Relaxed structures: BaCuCoF6

One point defect at a time was put into BaCuCoF6: F vacancy (site 3 of 3); Cu interstitial. The perfect cell has 27 atoms. Its lattice was held, and the atoms relaxed.

BaCuCoF6 (C2), spin-polarized, relaxed in r2SCAN:
{"group": "C2", "cell": {"a": 5.583, "b": 8.973, "c": 5.585, "beta": 92.85}, "sites": [["Ba", "2a", 0, 0.9979, 0], ["Co", "2b", 0, 0.3384, 0.5], ["Cu", "2b", 0, 0.6795, 0.5], ["F", "4c", 0.1376, 0.5194, 0.6896], ["F", "4c", 0.1725, 0.2083, 0.7375], ["F", "4c", 0.1861, 0.8269, 0.6772]]}

A neutral F vacancy (site 3 of 3) in BaCuCoF6 (C2), 27-atom cell, spin-polarized, relaxed in r2SCAN:
26
Lattice="-5.3032 0 -5.5797 -3.0707 -4.4865 5.5776 -3.0707 4.4865 5.5776" pbc="T T T"
F -2.16 -0.02 -1.652
F -7.289 2.998 -1.75
F -6.893 -2.354 -1.458
Ba -5.636 -0.062 -0.03
F -3.726 -2.664 1.487
F -6.771 1.767 1.47
F -9.215 0.019 1.601
F -1.051 -1.358 1.695
F -3.696 0.18 1.714
F -6.586 -4.395 1.752
F -3.945 2.985 1.798
F -6.629 -1.505 1.905
Co -5.789 2.99 2.624
Co -2.812 -1.403 2.726
Cu -8.486 1.696 2.67
Cu -5.693 -2.943 2.83
Cu -2.966 1.649 2.813
Co -8.508 -1.383 2.856
F -7.821 0.282 3.858
F -5.115 1.746 3.927
F -4.419 -1.879 3.964
F -2.378 0.203 3.951
F -7.63 -2.548 4.236
Ba -3.098 -4.19 5.413
Ba -5.824 -0.154 5.49
F -4.082 -2.712 7.231

A neutral F vacancy (site 3 of 3) in BaCuCoF6 (C2), 27-atom cell, spin-polarized, relaxed in PBEsol:
26
Lattice="-5.3153 0 -5.4889 -3.0747 -4.5045 5.484 -3.0747 4.5045 5.484" pbc="T T T"
F -2.138 -0.022 -1.612
F -6.89 -2.353 -1.387
Ba -5.707 -0.031 -0.012
F -6.802 1.806 1.443
F -9.161 0.03 1.532
F -6.581 -4.422 1.706
F -1.026 -1.294 1.728
F -3.745 0.078 1.673
F -4.032 2.952 1.701
F -6.673 -1.514 1.882
Co -5.822 3.018 2.596
Co -2.785 -1.41 2.707
Cu -8.473 1.718 2.651
Cu -2.987 1.652 2.713
Cu -5.688 -2.943 2.784
Co -8.531 -1.385 2.791
F -10.361 -1.438 3.692
F -7.848 0.216 3.804
F -4.406 -1.858 3.897
F -2.399 0.197 3.88
F -5.222 1.778 3.899
F -7.758 -2.592 4.134
Ba -3.084 -4.214 5.308
Ba -5.808 -0.162 5.417
F -4.051 -2.657 7.042
F -6.634 1.743 7.026

A neutral Cu interstitial in BaCuCoF6 (C2), 27-atom cell, spin-polarized, relaxed in r2SCAN:
28
Lattice="-5.3032 0 -5.5797 -3.0707 -4.4865 5.5776 -3.0707 4.4865 5.5776" pbc="T T T"
F -2.235 0.127 -1.835
F -4.346 -1.451 -1.702
F -7.406 3.039 -1.624
F -6.936 -2.416 -1.389
F -4.763 1.7 -1.435
Ba -5.681 -0.137 0.085
F -3.638 -2.525 1.178
F -1.163 -1.271 1.723
F -3.638 0.234 1.731
F -6.806 1.525 1.806
F -6.871 -1.338 2.083
F -9.343 0.329 2.132
Co -5.73 2.965 2.683
Co -2.802 -1.344 2.769
Cu -2.962 1.709 2.826
Cu -6.089 -2.819 2.967
Cu -8.415 1.726 2.98
Co -8.644 -1.283 3.142
F -4.308 -1.913 3.938
F -2.512 0.194 4.125
F -4.807 1.905 4.067
F -7.752 0.048 4.453
Ba -3.391 -4.173 5.439
Ba -5.288 -0.128 5.516
Cu -8.169 0.838 6.512
F -9.604 -0.321 6.741
F -4.186 -2.303 7.117
F -7.019 -1.396 7.242

A neutral Cu interstitial in BaCuCoF6 (C2), 27-atom cell, spin-polarized, relaxed in PBEsol:
28
Lattice="-5.3153 0 -5.4889 -3.0747 -4.5045 5.484 -3.0747 4.5045 5.484" pbc="T T T"
F -2.315 0.14 -1.744
F -7.379 3.073 -1.632
F -4.864 1.658 -1.531
F -7.016 -2.437 -1.391
Ba -5.721 -0.129 0.042
F -1.18 -1.175 1.738
F -3.74 0.162 1.747
F -6.697 1.599 1.759
F -6.885 -1.329 2.02
F -9.276 0.316 2.016
Co -2.813 -1.357 2.724
Co -5.72 3.006 2.69
Cu -2.977 1.696 2.775
Cu -6.107 -2.81 2.916
Cu -8.405 1.736 2.913
Co -8.668 -1.279 3.026
F -4.348 -1.931 3.829
F -7.39 3.006 3.895
F -2.578 0.163 4.097
F -4.789 1.993 4.083
F -7.754 -0.062 4.418
Ba -3.369 -4.189 5.327
Ba -5.288 -0.127 5.385
Cu -8.139 0.828 6.406
F -9.637 -0.249 6.684
F -6.628 1.878 6.684
F -4.177 -2.278 6.909
F -7.061 -1.407 7.152
